Zr12PdIn3 (P4/mmm)

The starting structure is a calculated one from the Alexandria database (agm005914975).

How was it computed?
r2SCAN: meta-GGA DFT (our DFT code), gave the structure
PBEsol: plane-wave DFT (our DFT code), relaxed for itself
PET-OMat-S: machine-learned potential, relaxed for itself
HSEsol: hybrid DFT (our DFT code), at the r2SCAN geometry

Computing times, on virtual CPUs of a shared Intel Xeon server
Method | k-points | One run
r2SCAN (our DFT code) | 7×7×2 | 87 s on 2 CPUs
r2SCAN (VASP) | 7×7×2 | not given
PBEsol (our DFT code) | 7×7×2 | 83 s on 2 CPUs
r2SCAN+SOC (our DFT code) | 7×7×2 | 2 min on 4 CPUs
HSEsol (our DFT code) | 7×7×2 | 97 s on 8 CPUs
HSE06 (our DFT code) | 7×7×2 | 1.7 min on 8 CPUs
PET-OMat-S | n/a | under 1 s on 1 CPU
One run is the wall time to compute the 16-atom cell from scratch, at fixed geometry with those k-points, plus any analysis of its bands, orbitals and charges, which differs between methods.

HSEsol tends to make a metal's bands too wide and its moments too large, so a GGA is often nearer to measurement. HSEsol is HSE06's screened hybrid on PBEsol in place of PBE. The density of states is a broadened average over interpolated bands, and can be 20% or more from the value at the Fermi level itself. The k-mesh alone can make changes of about 3% in the density of states, so its trend here is hardly resolved.

What does the calculation predict?
Method | Formation energy (eV/atom) | Bulk modulus (GPa) | Density of states within 0.4 eV of E_F (states/eV per atom)
r2SCAN | −0.276 | n/a | 0.98
PBEsol | −0.280 | 108 | 1.01
PET-OMat-S | −0.232 | 92 | n/a
HSEsol | n/a | n/a | 0.81

What is known of its stability?
At 0 K, PBEsol finds no imaginary vibration at the zone centre, though PET-OMat-S finds it unstable, with imaginary vibration in a supercell of 64 atoms (down to 46i cm⁻¹).

Where are the atoms?
data_Zr12PdIn3
_symmetry_space_group_name_H-M 'P4/mmm'
_symmetry_Int_Tables_number 123
_cell_length_a 4.438
_cell_length_b 4.438
_cell_length_c 17.731
_cell_angle_alpha 90
_cell_angle_beta 90
_cell_angle_gamma 90
loop_
_atom_site_label
_atom_site_fract_x
_atom_site_fract_y
_atom_site_fract_z
Zr1 0 0 0
Zr2 0 0 0.5
Zr3 0 0 0.2455
Zr4 0 0.5 0.1197
Zr5 0 0.5 0.3738
Pd1 0.5 0.5 0
In1 0.5 0.5 0.5
In2 0.5 0.5 0.2458